Relaxed structures: K2SnBr6

In K2SnBr6, every K atom was replaced by Rb, Ag or Cs. Each began in the structure of K2SnBr6, and the atoms and the lattice relaxed within its symmetry.

K2SnBr6 (Fm-3m), unstable to distortion according to a learned potential, relaxed in PBEsol (VASP):
{"group": "Fm-3m", "cell": {"a": 10.527}, "sites": [["Br", "24e", 0, 0, 0.2481], ["K", "8c", 0.25, 0.25, 0.25], ["Sn", "4a", 0, 0, 0]]}

K2SnBr6 (Fm-3m), unstable to distortion according to a learned potential, relaxed in LDA (GPAW):
{"group": "Fm-3m", "cell": {"a": 10.246}, "sites": [["Br", "24e", 0, 0, 0.2524], ["K", "8c", 0.25, 0.25, 0.25], ["Sn", "4a", 0, 0, 0]]}

K2SnBr6 (Fm-3m), unstable to distortion according to a learned potential, relaxed in PBE (CP2K):
{"group": "Fm-3m", "cell": {"a": 10.876}, "sites": [["Br", "24e", 0, 0, 0.2457], ["K", "8c", 0.25, 0.25, 0.25], ["Sn", "4a", 0, 0, 0]]}

Rb2SnBr6 (Fm-3m), relaxed in LDA (GPAW):
{"group": "Fm-3m", "cell": {"a": 10.329}, "sites": [["Br", "24e", 0, 0, 0.251], ["Rb", "8c", 0.25, 0.25, 0.25], ["Sn", "4a", 0, 0, 0]]}

Rb2SnBr6 (Fm-3m), relaxed in PBE (CP2K):
{"group": "Fm-3m", "cell": {"a": 11.03}, "sites": [["Br", "24e", 0, 0, 0.2429], ["Rb", "8c", 0.25, 0.25, 0.25], ["Sn", "4a", 0, 0, 0]]}

Ag2SnBr6 (Fm-3m), unstable to distortion according to a learned potential, relaxed in LDA (GPAW):
{"group": "Fm-3m", "cell": {"a": 9.911}, "sites": [["Ag", "8c", 0.25, 0.25, 0.25], ["Br", "24e", 0, 0, 0.2571], ["Sn", "4a", 0, 0, 0]]}

Ag2SnBr6 (Fm-3m), unstable to distortion according to a learned potential, relaxed in PBE (CP2K):
{"group": "Fm-3m", "cell": {"a": 10.477}, "sites": [["Ag", "8c", 0.25, 0.25, 0.25], ["Br", "24e", 0, 0, 0.252], ["Sn", "4a", 0, 0, 0]]}

Cs2SnBr6 (Fm-3m), relaxed in LDA (GPAW):
{"group": "Fm-3m", "cell": {"a": 10.491}, "sites": [["Br", "24e", 0, 0, 0.248], ["Cs", "8c", 0.25, 0.25, 0.25], ["Sn", "4a", 0, 0, 0]]}

Cs2SnBr6 (Fm-3m), relaxed in PBE (CP2K):
{"group": "Fm-3m", "cell": {"a": 11.24}, "sites": [["Br", "24e", 0, 0, 0.2389], ["Cs", "8c", 0.25, 0.25, 0.25], ["Sn", "4a", 0, 0, 0]]}

Rb2SnBr6 (Fm-3m), held on the lattice of K2SnBr6, relaxed in PBEsol (VASP):
{"group": "Fm-3m", "cell": {"a": 10.527}, "sites": [["Br", "24e", 0, 0, 0.2482], ["Rb", "8c", 0.25, 0.25, 0.25], ["Sn", "4a", 0, 0, 0]]}

Rb2SnBr6 (Fm-3m), held on the lattice of K2SnBr6, relaxed in LDA (GPAW):
{"group": "Fm-3m", "cell": {"a": 10.246}, "sites": [["Br", "24e", 0, 0, 0.2524], ["Rb", "8c", 0.25, 0.25, 0.25], ["Sn", "4a", 0, 0, 0]]}

Rb2SnBr6 (Fm-3m), held on the lattice of K2SnBr6, relaxed in PBE (CP2K):
{"group": "Fm-3m", "cell": {"a": 10.877}, "sites": [["Br", "24e", 0, 0, 0.2456], ["Rb", "8c", 0.25, 0.25, 0.25], ["Sn", "4a", 0, 0, 0]]}
